Crystal record: Co2In3 (P-3m1)

Co2In3 was derived from Pt2In3 (P-3m1) by replacing Pt by Co.

Method
Our DFT code relaxed the cell in r2SCAN, with our DFT code's soft PAW datasets, plane waves to 500 eV, Gaussian smearing of 0.1 eV. That geometry also served for PBEsol+SOC (VASP). A copy was also relaxed with the hybrid HSE06 (our DFT code) and PBEsol (our DFT code).

Computing times, on virtual CPUs of a shared AMD EPYC server
Method | k-points | One run
r2SCAN (our DFT code) | 9×9×6 | 1.7 min on 1 CPU
PBEsol (our DFT code) | 9×9×6 | 82 s on 1 CPU
PBEsol+SOC (VASP) | 9×9×6 | not given
r2SCAN+rVV10 (our DFT code) | 9×9×6 | 50 s on 1 CPU
mBEEF (VASP) | 9×9×6 | not given
HSE06 (our DFT code) | 7×7×5 | 2.8 min on 6 CPUs
One run is the wall time to compute the 5-atom cell from scratch, at fixed geometry with those k-points, plus any analysis of its bands, orbitals and charges, which differs between methods.

r2SCAN tends to overstate a metal's moments. HSE06 tends to make a metal's bands too wide and its moments too large, so a GGA is often nearer to measurement. The density of states is a broadened average over interpolated bands, and can be 20% or more from the value at the Fermi level itself. Bulk Co2In3 was computed with parallel spins. At its relaxed geometry under PBEsol, the lower of two antiparallel starts ends within 15 meV per magnetic atom, so the true order is left open. That test may not hold for r2SCAN, which finds much larger moments.

Structure
The crystal is trigonal, P-3m1 (No. 164), with a = 4.404 Å, c = 5.315 Å. Its sites are In 1a (0, 0, 0), 2d (2/3, 1/3, 0.353); Co 2d (1/3, 2/3, 0.142).

Stability
At 0 K, r2SCAN finds no imaginary vibration at the zone centre. In r2SCAN it is unstable against its elements.

Properties
Formation energy (eV/atom): r2SCAN gives 0.098, PBEsol gives 0.033
Spin moment per atom (μB): r2SCAN gives 0.44, HSE06 gives 0.75, PBEsol gives 0.13, PBEsol+SOC gives 0.18
Volume per atom (Å³): r2SCAN gives 17.86, PBEsol gives 17.10
Bulk modulus (GPa): PBEsol gives 116
Density of states at E_F (states/eV per atom): r2SCAN gives 0.59, HSE06 gives 0.30, PBEsol gives 0.93, PBEsol+SOC gives 0.99
Shear modulus (GPa): PBEsol gives 56
Debye temperature from elasticity (K): PBEsol gives 321

It has no band gap in r2SCAN, and the states at the Fermi level are mainly Co d and In p. It has none in HSE06 either.